Relaxed structures: C6H6BrN

In C6H6BrN, every Br atom was replaced by Cl or I. Each began in the structure of C6H6BrN, and the atoms and the lattice relaxed within its symmetry.

C6H6BrN (P21/m), relaxed in r2SCAN+D3(BJ):
{"group": "P2_1/m", "cell": {"a": 6.091, "b": 6.457, "c": 7.823, "beta": 93.01}, "sites": [["Br", "2e", 0.2795, 0.25, 0.0345], ["C", "2e", 0.1649, 0.75, 0.2892], ["C", "2e", 0.189, 0.75, 0.612], ["C", "2e", 0.2933, 0.75, 0.4572], ["C", "2e", 0.3126, 0.75, 0.7658], ["C", "2e", 0.4604, 0.25, 0.2438], ["C", "2e", 0.4784, 0.25, 0.5336], ["H", "2e", 0.0105, 0.75, 0.6125], ["H", "2e", 0.2358, 0.75, 0.8872], ["H", "2e", 0.2739, 0.75, 0.1832], ["H", "2e", 0.388, 0.25, 0.6496], ["H", "4f", 0.0598, 0.6132, 0.277], ["N", "2e", 0.3567, 0.25, 0.386]]}

C6H6BrN (P21/m), relaxed in rVV10:
{"group": "P2_1/m", "cell": {"a": 6.088, "b": 6.456, "c": 7.766, "beta": 92.47}, "sites": [["Br", "2e", 0.2788, 0.25, 0.0296], ["C", "2e", 0.1631, 0.75, 0.286], ["C", "2e", 0.1862, 0.75, 0.6131], ["C", "2e", 0.2917, 0.75, 0.4557], ["C", "2e", 0.31, 0.75, 0.7684], ["C", "2e", 0.4616, 0.25, 0.2423], ["C", "2e", 0.4786, 0.25, 0.5364], ["H", "2e", 0.0064, 0.75, 0.6143], ["H", "2e", 0.2317, 0.75, 0.8916], ["H", "2e", 0.2733, 0.75, 0.1779], ["H", "2e", 0.387, 0.25, 0.6544], ["H", "4f", 0.0574, 0.6121, 0.274], ["N", "2e", 0.3564, 0.25, 0.387]]}

C6H6ClN (P21/m), relaxed in r2SCAN+D3(BJ):
{"group": "P2_1/m", "cell": {"a": 6.069, "b": 6.371, "c": 7.724, "beta": 95.22}, "sites": [["C", "2e", 0.1675, 0.75, 0.2744], ["C", "2e", 0.1811, 0.75, 0.602], ["C", "2e", 0.2907, 0.75, 0.4508], ["C", "2e", 0.3012, 0.75, 0.7634], ["C", "2e", 0.4697, 0.25, 0.2343], ["C", "2e", 0.4796, 0.25, 0.5283], ["Cl", "2e", 0.3086, 0.25, 0.0341], ["H", "2e", 0.0015, 0.75, 0.5954], ["H", "2e", 0.2202, 0.75, 0.8824], ["H", "2e", 0.2816, 0.75, 0.1735], ["H", "2e", 0.385, 0.25, 0.6411], ["H", "4f", 0.0622, 0.6113, 0.2562], ["N", "2e", 0.361, 0.25, 0.3736]]}

C6H6ClN (P21/m), relaxed in rVV10:
{"group": "P2_1/m", "cell": {"a": 6.068, "b": 6.387, "c": 7.639, "beta": 94.08}, "sites": [["C", "2e", 0.1618, 0.75, 0.2723], ["C", "2e", 0.1782, 0.75, 0.6055], ["C", "2e", 0.2871, 0.75, 0.4493], ["C", "2e", 0.3, 0.75, 0.7673], ["C", "2e", 0.4699, 0.25, 0.2351], ["C", "2e", 0.4821, 0.25, 0.5345], ["Cl", "2e", 0.3058, 0.25, 0.0334], ["H", "2e", 0.0024, 0.25, 0.3979], ["H", "2e", 0.2192, 0.75, 0.8898], ["H", "2e", 0.2757, 0.75, 0.1671], ["H", "2e", 0.3879, 0.25, 0.6513], ["H", "4f", 0.0557, 0.6107, 0.2558], ["N", "2e", 0.3616, 0.25, 0.3791]]}

C6H6IN (P21/m), relaxed in r2SCAN+D3(BJ):
{"group": "P2_1/m", "cell": {"a": 6.161, "b": 6.531, "c": 8.167, "beta": 92.62}, "sites": [["C", "2e", 0.1685, 0.75, 0.3024], ["C", "2e", 0.1945, 0.75, 0.6111], ["C", "2e", 0.2968, 0.75, 0.4621], ["C", "2e", 0.3178, 0.75, 0.7573], ["C", "2e", 0.4577, 0.25, 0.2532], ["C", "2e", 0.4774, 0.25, 0.5311], ["H", "2e", 0.018, 0.75, 0.6128], ["H", "2e", 0.2424, 0.75, 0.8742], ["H", "2e", 0.2743, 0.75, 0.199], ["H", "2e", 0.3889, 0.25, 0.6431], ["H", "4f", 0.0644, 0.6147, 0.2923], ["I", "2e", 0.2612, 0.25, 0.032], ["N", "2e", 0.356, 0.25, 0.3907]]}

C6H6IN (P21/m), relaxed in rVV10:
{"group": "P2_1/m", "cell": {"a": 6.139, "b": 6.523, "c": 8.108, "beta": 92.1}, "sites": [["C", "2e", 0.1654, 0.75, 0.297], ["C", "2e", 0.1892, 0.75, 0.6098], ["C", "2e", 0.2937, 0.75, 0.4585], ["C", "2e", 0.3124, 0.75, 0.7577], ["C", "2e", 0.4609, 0.25, 0.2532], ["C", "2e", 0.4784, 0.25, 0.5352], ["H", "2e", 0.0108, 0.75, 0.6117], ["H", "2e", 0.2348, 0.75, 0.8761], ["H", "2e", 0.273, 0.75, 0.1919], ["H", "2e", 0.3881, 0.25, 0.6489], ["H", "4f", 0.0603, 0.6135, 0.2869], ["I", "2e", 0.2634, 0.25, 0.0279], ["N", "2e", 0.3569, 0.25, 0.3929]]}
